Relaxed structures: MgS

Hydrostatic pressure was applied to MgS. The atoms and the lattice relaxed at each pressure.

MgS (P63mc), relaxed in PBE (SIESTA):
{"group": "P6_3mc", "cell": {"a": 4.063, "c": 26.423}, "sites": [["Mg", "2a", 0, 0, 0.4998], ["Mg", "2b", "1/3", "2/3", 0.125], ["Mg", "2b", "1/3", "2/3", 0.3746], ["Mg", "2b", "1/3", "2/3", 0.7501], ["S", "2a", 0, 0, 0.0939], ["S", "2b", "1/3", "2/3", 0.2191], ["S", "2b", "1/3", "2/3", 0.4687], ["S", "2b", "1/3", "2/3", 0.844]]}

MgS (P63mc), at 1.5 GPa, relaxed in PBEsol (VASP):
{"group": "P6_3mc", "cell": {"a": 3.969, "c": 25.792}, "sites": [["Mg", "2a", 0, 0, 0.4997], ["Mg", "2b", "1/3", "2/3", 0.1249], ["Mg", "2b", "1/3", "2/3", 0.3745], ["Mg", "2b", "1/3", "2/3", 0.7501], ["S", "2a", 0, 0, 0.0939], ["S", "2b", "1/3", "2/3", 0.2191], ["S", "2b", "1/3", "2/3", 0.4687], ["S", "2b", "1/3", "2/3", 0.8441]]}

MgS (P63mc), at 1.5 GPa, relaxed in PBE (SIESTA):
{"group": "P6_3mc", "cell": {"a": 4.029, "c": 26.185}, "sites": [["Mg", "2a", 0, 0, 0.4998], ["Mg", "2b", "1/3", "2/3", 0.1249], ["Mg", "2b", "1/3", "2/3", 0.3745], ["Mg", "2b", "1/3", "2/3", 0.7502], ["S", "2a", 0, 0, 0.0939], ["S", "2b", "1/3", "2/3", 0.2191], ["S", "2b", "1/3", "2/3", 0.4687], ["S", "2b", "1/3", "2/3", 0.844]]}

MgS (P63mc), at 3 GPa, relaxed in PBEsol (VASP):
{"group": "P6_3mc", "cell": {"a": 3.941, "c": 25.592}, "sites": [["Mg", "2a", 0, 0, 0.4997], ["Mg", "2b", "1/3", "2/3", 0.1249], ["Mg", "2b", "1/3", "2/3", 0.3745], ["Mg", "2b", "1/3", "2/3", 0.7501], ["S", "2a", 0, 0, 0.0939], ["S", "2b", "1/3", "2/3", 0.2191], ["S", "2b", "1/3", "2/3", 0.4687], ["S", "2b", "1/3", "2/3", 0.8441]]}

MgS (P63mc), at 3 GPa, relaxed in PBE (SIESTA):
{"group": "P6_3mc", "cell": {"a": 3.998, "c": 25.957}, "sites": [["Mg", "2a", 0, 0, 0.4997], ["Mg", "2b", "1/3", "2/3", 0.1249], ["Mg", "2b", "1/3", "2/3", 0.3745], ["Mg", "2b", "1/3", "2/3", 0.7501], ["S", "2a", 0, 0, 0.094], ["S", "2b", "1/3", "2/3", 0.2191], ["S", "2b", "1/3", "2/3", 0.4688], ["S", "2b", "1/3", "2/3", 0.8441]]}

MgS (P63mc), at 4.5 GPa, relaxed in PBEsol (VASP):
{"group": "P6_3mc", "cell": {"a": 3.915, "c": 25.408}, "sites": [["Mg", "2a", 0, 0, 0.4997], ["Mg", "2b", "1/3", "2/3", 0.1249], ["Mg", "2b", "1/3", "2/3", 0.3745], ["Mg", "2b", "1/3", "2/3", 0.7501], ["S", "2a", 0, 0, 0.094], ["S", "2b", "1/3", "2/3", 0.2191], ["S", "2b", "1/3", "2/3", 0.4688], ["S", "2b", "1/3", "2/3", 0.8441]]}

MgS (P63mc), at 4.5 GPa, relaxed in PBE (SIESTA):
{"group": "P6_3mc", "cell": {"a": 3.969, "c": 25.778}, "sites": [["Mg", "2a", 0, 0, 0.4997], ["Mg", "2b", "1/3", "2/3", 0.1249], ["Mg", "2b", "1/3", "2/3", 0.3745], ["Mg", "2b", "1/3", "2/3", 0.7501], ["S", "2a", 0, 0, 0.0939], ["S", "2b", "1/3", "2/3", 0.2191], ["S", "2b", "1/3", "2/3", 0.4687], ["S", "2b", "1/3", "2/3", 0.8441]]}

MgS (P63mc), at 6 GPa, relaxed in PBEsol (VASP):
{"group": "P6_3mc", "cell": {"a": 3.891, "c": 25.237}, "sites": [["Mg", "2a", 0, 0, 0.4997], ["Mg", "2b", "1/3", "2/3", 0.1249], ["Mg", "2b", "1/3", "2/3", 0.3745], ["Mg", "2b", "1/3", "2/3", 0.7501], ["S", "2a", 0, 0, 0.094], ["S", "2b", "1/3", "2/3", 0.2192], ["S", "2b", "1/3", "2/3", 0.4688], ["S", "2b", "1/3", "2/3", 0.8442]]}

MgS (P63mc), at 6 GPa, relaxed in PBE (SIESTA):
{"group": "P6_3mc", "cell": {"a": 3.945, "c": 25.564}, "sites": [["Mg", "2a", 0, 0, 0.4997], ["Mg", "2b", "1/3", "2/3", 0.1248], ["Mg", "2b", "1/3", "2/3", 0.3744], ["Mg", "2b", "1/3", "2/3", 0.7501], ["S", "2a", 0, 0, 0.094], ["S", "2b", "1/3", "2/3", 0.2192], ["S", "2b", "1/3", "2/3", 0.4688], ["S", "2b", "1/3", "2/3", 0.8442]]}
